Relaxed structures: Bi4O4TeSe

In Bi4O4TeSe, every Bi atom was replaced by Al, Sc, Ga or In. Each began in the structure of Bi4O4TeSe, and the atoms and the lattice relaxed within its symmetry.

Al4O4TeSe (Cmmm), unstable to distortion according to a learned potential, relaxed in PBEsol (VASP):
{"group": "Cmmm", "cell": {"a": 4.885, "b": 10.828, "c": 4.884}, "sites": [["Al", "4i", 0, 0.3279, 0], ["Al", "4j", 0, 0.1734, 0.5], ["O", "8m", 0.25, 0.25, 0.2505], ["Se", "2c", 0, 0.5, 0.5], ["Te", "2a", 0, 0, 0]]}

Sc4O4TeSe (Cmmm), unstable to distortion according to a learned potential, relaxed in PBEsol (VASP):
{"group": "Cmmm", "cell": {"a": 5.149, "b": 11.458, "c": 5.149}, "sites": [["O", "8m", 0.25, 0.25, 0.2502], ["Sc", "4i", 0, 0.337, 0], ["Sc", "4j", 0, 0.1633, 0.5], ["Se", "2c", 0, 0.5, 0.5], ["Te", "2a", 0, 0, 0]]}

Ga4O4TeSe (Cmmm), unstable to distortion according to a learned potential, relaxed in PBEsol (VASP):
{"group": "Cmmm", "cell": {"a": 5.02, "b": 11.131, "c": 5.027}, "sites": [["Ga", "4i", 0, 0.3337, 0], ["Ga", "4j", 0, 0.1676, 0.5], ["O", "8m", 0.25, 0.25, 0.2503], ["Se", "2c", 0, 0.5, 0.5], ["Te", "2a", 0, 0, 0]]}

In4O4TeSe (Cmmm), unstable to distortion according to a learned potential, relaxed in PBEsol (VASP):
{"group": "Cmmm", "cell": {"a": 5.394, "b": 11.473, "c": 5.394}, "sites": [["In", "4i", 0, 0.3416, 0], ["In", "4j", 0, 0.159, 0.5], ["O", "8m", 0.25, 0.25, 0.25], ["Se", "2c", 0, 0.5, 0.5], ["Te", "2a", 0, 0, 0]]}

In4O4TeSe (Cmmm), held on the lattice of Bi4O4TeSe, relaxed in r2SCAN (VASP):
{"group": "Cmmm", "cell": {"a": 5.582, "b": 12.56, "c": 5.582}, "sites": [["In", "4i", 0, 0.3319, 0], ["In", "4j", 0, 0.1694, 0.5], ["O", "8m", 0.25, 0.25, 0.2499], ["Se", "2c", 0, 0.5, 0.5], ["Te", "2a", 0, 0, 0]]}

In4O4TeSe (Cmmm), held on the lattice of Bi4O4TeSe, relaxed in PBEsol (VASP):
{"group": "Cmmm", "cell": {"a": 5.55, "b": 12.396, "c": 5.551}, "sites": [["In", "4i", 0, 0.3337, 0], ["In", "4j", 0, 0.167, 0.5], ["O", "8m", 0.25, 0.25, 0.25], ["Se", "2c", 0, 0.5, 0.5], ["Te", "2a", 0, 0, 0]]}
